Monoclinic Ga5PAs4 from first principles

The starting structure is that of GaAs (F-43m), with 1/5 of the As replaced by P in one ordered arrangement.

r2SCAN: meta-GGA DFT (our DFT code), gave the structure
PBEsol: plane-wave DFT (our DFT code), relaxed for itself
PET-OMat-S+D3(BJ): machine-learned potential, relaxed for itself

Computing times, on virtual CPUs of a shared Intel Xeon (Granite Rapids) server
Method | k-points | One run
r2SCAN (our DFT code) | 6×6×6 | 2.4 min on 4 CPUs
r2SCAN (VASP) | 6×6×6 | not given
PBEsol (our DFT code) | 6×6×6 | 4.3 min on 1 CPU
r2SCAN+D4 (our DFT code) | 6×6×6 | 5.3 min on 1 CPU
PET-OMat-S+D3(BJ) | n/a | under 1 s on 1 CPU
One run is the wall time to compute the 10-atom cell from scratch, at fixed geometry with those k-points, plus any analysis of its bands, orbitals and charges, which differs between methods.

The formation energy's elemental references include orthorhombic P.

Property | r2SCAN | PBEsol | PET-OMat-S+D3(BJ)
Band gap (eV) | 1.21 | 0.67 | n/a
Formation energy (eV/atom) | −0.468 | −0.331 | −0.310
Volume per atom (Å³) | 22.22 | 22.11 | 22.36
Bulk modulus (GPa) | n/a | n/a | 68
Harmonic-mean electron mass (m_e) | 0.067 | 0.041 | n/a

In r2SCAN the gap is direct; the valence edge is mainly As p; the conduction edge is mainly Ga s and As s.

The measured band gap is 1.62 eV at 300 K (quoted by Dudarev, 2023; one of 2 reports; on samples of about this composition whose sites are disordered), while r2SCAN gives 1.21 eV.

At 0 K, PET-OMat-S+D3(BJ) finds no imaginary vibration in a supercell of 40 atoms.

Monoclinic, Cm (No. 8), with a = 13.183 Å, b = 3.979 Å, c = 9.737 Å, β = 119.5°
P 2a (0.4005, 0, 0.850)
Ga 2a (0.9955, 0, 0.992), 2a (0.4012, 0, 0.608), 2a (0.7989, 0, 0.201), 2a (0.2054, 0, 0.801), 2a (0.5989, 0, 0.398)
As 2a (0.9984, 0, 0.246), 2a (0.8011, 0, 0.454), 2a (0.1986, 0, 0.048), 2a (0.6014, 0, 0.652)